Trigonal WMo2O6 from first principles

This crystal was built from WMo2S6 (P3m1; itself made from MoS2 by substitution) by replacing S by O.

VASP relaxed the cell in rev-vdW-DF2, with PBE PAW potentials (O, Mo_sv, W_sv), a 520 eV cutoff, Gaussian smearing of 0.02 eV. That geometry also served for the hybrid PBE0@PBE (GPAW) and r2SCAN+rVV10 (VASP).

Computing times, on virtual CPUs of a shared server
Method | k-points | One run
rev-vdW-DF2 (VASP) | 12×12×2 | not given
r2SCAN+rVV10 (VASP) | 12×12×2 | not given
PBE0@PBE (GPAW) | 7×7×1 | 2.2 min on 4 CPUs
One run is the wall time to compute the 9-atom cell from scratch, at fixed geometry with those k-points, plus any analysis of its bands, orbitals and charges, which differs between methods.

The PBE0@PBE k-mesh misses a band edge, which was reached by a step of 0.41 eV along the rev-vdW-DF2 bands. Spin-orbit coupling is left out of the properties listed below, though the crystal holds W.

Property | rev-vdW-DF2 | PBE0@PBE | r2SCAN+rVV10
Band gap (eV) | 0.44 | 1.88 | 0.53
Formation energy (eV/atom) | −2.076 | n/a | n/a
Volume per atom (Å³) | 11.43 | n/a | n/a
Harmonic-mean electron mass (m_e) | 0.647 | n/a | 0.639
Harmonic-mean hole mass (m_e) | 0.51 | n/a | 0.52

In rev-vdW-DF2 the gap is indirect; the valence edge is mainly O p, W d and Mo d; the conduction edge is mainly Mo d.

data_WMo2O6
_symmetry_space_group_name_H-M 'P3m1'
_symmetry_Int_Tables_number 156
_cell_length_a 2.823
_cell_length_b 2.823
_cell_length_c 14.916
_cell_angle_alpha 90
_cell_angle_beta 90
_cell_angle_gamma 120
loop_
_atom_site_label
_atom_site_fract_x
_atom_site_fract_y
_atom_site_fract_z
O1 0 0 0.5844
O2 0 0 0.7484
O3 0.6667 0.3333 0.917
O4 0.6667 0.3333 0.0834
O5 0.3333 0.6667 0.2521
O6 0.3333 0.6667 0.4161
Mo1 0.6667 0.3333 0.3341
Mo2 0.3333 0.6667 0.6664
W1 0 0 0.0002